Relaxed structures: MoTeO6

In MoTeO6, every Mo atom was replaced by Cr or W. Each began in the structure of MoTeO6, and the atoms and the lattice relaxed within its symmetry.

CrTeO6 (Pmn21), held on the lattice of MoTeO6, relaxed in rev-vdW-DF2 (VASP) (doubtful):
{"group": "Pmn2_1", "cell": {"a": 3.78, "b": 13.55, "c": 3.809}, "sites": [["Cr", "2a", 0, 0.1732, 0.4243], ["O", "2a", 0, 0.0583, 0.5024], ["O", "2a", 0, 0.1834, 0.0059], ["O", "2a", 0, 0.3243, 0.5148], ["O", "2a", 0, 0.4952, 0.0134], ["O", "2a", 0, 0.6618, 0.5154], ["O", "2a", 0, 0.7899, 0.006], ["Te", "2a", 0, 0.6297, 0.0179]]}
